Relaxed structures: LiCd2AlSe4

In LiCd2AlSe4, one Al atom in 5 was replaced by Ni or Zn. All runs used one cell of 40 atoms, in which the atoms and the lattice relaxed.

Ni substituting for Al in LiCd2AlSe4 (I-4), 1 in 5, spin-polarized, relaxed in r2SCAN (our DFT code):
{"group": "I-4", "cell": {"a": 13.165, "c": 11.811}, "sites": [["Al", "8g", 0.0996, 0.7001, 0.5], ["Cd", "2b", 0, 0, 0.5], ["Cd", "2c", 0, 0.5, 0.25], ["Cd", "8g", 0.1, 0.7009, 0.0011], ["Cd", "8g", 0.1005, 0.1993, 0.7513], ["Li", "2d", 0, 0.5, 0.75], ["Li", "8g", 0.0998, 0.1989, 0.2489], ["Ni", "2a", 0, 0, 0], ["Se", "8g", 0.0401, 0.8626, 0.1186], ["Se", "8g", 0.0405, 0.3398, 0.3778], ["Se", "8g", 0.0592, 0.8401, 0.6219], ["Se", "8g", 0.0595, 0.3596, 0.8791], ["Se", "8g", 0.24, 0.7404, 0.3785]]}

Ni substituting for Al in LiCd2AlSe4 (I-4), 1 in 5, spin-polarized, relaxed in PBEsol (our DFT code):
{"group": "I-4", "cell": {"a": 13.052, "c": 11.753}, "sites": [["Al", "8g", 0.0995, 0.7001, 0.5001], ["Cd", "2b", 0, 0, 0.5], ["Cd", "2c", 0, 0.5, 0.25], ["Cd", "8g", 0.1001, 0.7012, 0.0017], ["Cd", "8g", 0.1011, 0.199, 0.7516], ["Li", "2d", 0, 0.5, 0.75], ["Li", "8g", 0.0989, 0.1984, 0.2482], ["Ni", "2a", 0, 0, 0], ["Se", "8g", 0.0402, 0.8631, 0.1178], ["Se", "8g", 0.0416, 0.3396, 0.3767], ["Se", "8g", 0.0582, 0.3594, 0.8784], ["Se", "8g", 0.059, 0.8412, 0.623], ["Se", "8g", 0.2401, 0.2589, 0.1223]]}

Ni substituting for Al in LiCd2AlSe4 (I-4), 1 in 5, spin-polarized, relaxed in r2SCAN+rVV10 (our DFT code):
{"group": "I-4", "cell": {"a": 13.1, "c": 11.738}, "sites": [["Al", "8g", 0.0996, 0.7001, 0.5], ["Cd", "2b", 0, 0, 0.5], ["Cd", "2c", 0, 0.5, 0.25], ["Cd", "8g", 0.1001, 0.7009, 0.0012], ["Cd", "8g", 0.1006, 0.1992, 0.7515], ["Li", "2d", 0, 0.5, 0.75], ["Li", "8g", 0.0997, 0.1989, 0.2488], ["Ni", "2a", 0, 0, 0], ["Se", "8g", 0.0395, 0.8623, 0.1189], ["Se", "8g", 0.0409, 0.3392, 0.3772], ["Se", "8g", 0.0591, 0.3601, 0.8785], ["Se", "8g", 0.0597, 0.8405, 0.6225], ["Se", "8g", 0.2399, 0.2597, 0.1221]]}

Ni substituting for Al in LiCd2AlSe4 (I-4), 1 in 5, spin-polarized, relaxed in sX-LDA (VASP) (doubtful: the run may have ended in a false, metastable or unconverged electronic or spin state):
{"group": "I-4", "cell": {"a": 13.023, "c": 11.578}, "sites": [["Al", "8g", 0.1007, 0.7013, 0.5001], ["Cd", "2b", 0, 0, 0.5], ["Cd", "2c", 0, 0.5, 0.25], ["Cd", "8g", 0.0989, 0.6992, 0.004], ["Cd", "8g", 0.1001, 0.2005, 0.7512], ["Li", "2d", 0, 0.5, 0.75], ["Li", "8g", 0.1022, 0.2003, 0.2489], ["Ni", "2a", 0, 0, 0], ["Se", "8g", 0.0387, 0.3378, 0.3766], ["Se", "8g", 0.0389, 0.858, 0.1252], ["Se", "8g", 0.0599, 0.3617, 0.8789], ["Se", "8g", 0.061, 0.8406, 0.623], ["Se", "8g", 0.2405, 0.2581, 0.1204]]}

Ni substituting for Al in LiCd2AlSe4 (I-4), 1 in 5, spin-polarized, relaxed in HSE06 (VASP):
{"group": "I-4", "cell": {"a": 13.167, "c": 11.834}, "sites": [["Al", "8g", 0.0996, 0.7001, 0.4998], ["Cd", "2b", 0, 0, 0.5], ["Cd", "2c", 0, 0.5, 0.25], ["Cd", "8g", 0.1001, 0.1996, 0.7512], ["Cd", "8g", 0.1003, 0.7005, 0.0005], ["Li", "2d", 0, 0.5, 0.75], ["Li", "8g", 0.1, 0.1991, 0.249], ["Ni", "2a", 0, 0, 0], ["Se", "8g", 0.04, 0.8623, 0.1187], ["Se", "8g", 0.0403, 0.3396, 0.378], ["Se", "8g", 0.0596, 0.84, 0.6216], ["Se", "8g", 0.0598, 0.36, 0.8793], ["Se", "8g", 0.2396, 0.7403, 0.3784]]}

Zn substituting for Al in LiCd2AlSe4 (I-4), 1 in 5, relaxed in r2SCAN (our DFT code):
{"group": "I-4", "cell": {"a": 13.183, "c": 11.837}, "sites": [["Al", "8g", 0.1008, 0.7, 0.5009], ["Cd", "2b", 0, 0, 0.5], ["Cd", "2c", 0, 0.5, 0.25], ["Cd", "8g", 0.0984, 0.7009, 0.0031], ["Cd", "8g", 0.102, 0.1983, 0.7506], ["Li", "2d", 0, 0.5, 0.75], ["Li", "8g", 0.1003, 0.2008, 0.2509], ["Se", "8g", 0.039, 0.3408, 0.3793], ["Se", "8g", 0.0402, 0.857, 0.1243], ["Se", "8g", 0.0588, 0.84, 0.6218], ["Se", "8g", 0.0597, 0.3589, 0.8779], ["Se", "8g", 0.2402, 0.2582, 0.1195], ["Zn", "2a", 0, 0, 0]]}

Zn substituting for Al in LiCd2AlSe4 (I-4), 1 in 5, relaxed in PBEsol (our DFT code):
{"group": "I-4", "cell": {"a": 13.073, "c": 11.783}, "sites": [["Al", "8g", 0.1009, 0.7, 0.501], ["Cd", "2b", 0, 0, 0.5], ["Cd", "2c", 0, 0.5, 0.25], ["Cd", "8g", 0.0983, 0.701, 0.0034], ["Cd", "8g", 0.1023, 0.198, 0.7507], ["Li", "2d", 0, 0.5, 0.75], ["Li", "8g", 0.1003, 0.2007, 0.2509], ["Se", "8g", 0.0397, 0.8568, 0.1246], ["Se", "8g", 0.0401, 0.3408, 0.3784], ["Se", "8g", 0.0585, 0.8411, 0.6228], ["Se", "8g", 0.0586, 0.3586, 0.8771], ["Se", "8g", 0.2404, 0.2569, 0.1202], ["Zn", "2a", 0, 0, 0]]}

Zn substituting for Al in LiCd2AlSe4 (I-4), 1 in 5, relaxed in r2SCAN+rVV10 (our DFT code):
{"group": "I-4", "cell": {"a": 13.117, "c": 11.764}, "sites": [["Al", "8g", 0.1008, 0.7, 0.501], ["Cd", "2b", 0, 0, 0.5], ["Cd", "2c", 0, 0.5, 0.25], ["Cd", "8g", 0.0983, 0.701, 0.003], ["Cd", "8g", 0.102, 0.1981, 0.7506], ["Li", "2d", 0, 0.5, 0.75], ["Li", "8g", 0.1004, 0.2009, 0.251], ["Se", "8g", 0.0394, 0.8569, 0.1247], ["Se", "8g", 0.0395, 0.3403, 0.3788], ["Se", "8g", 0.0593, 0.8405, 0.6224], ["Se", "8g", 0.0593, 0.3593, 0.8773], ["Se", "8g", 0.2398, 0.2578, 0.12], ["Zn", "2a", 0, 0, 0]]}
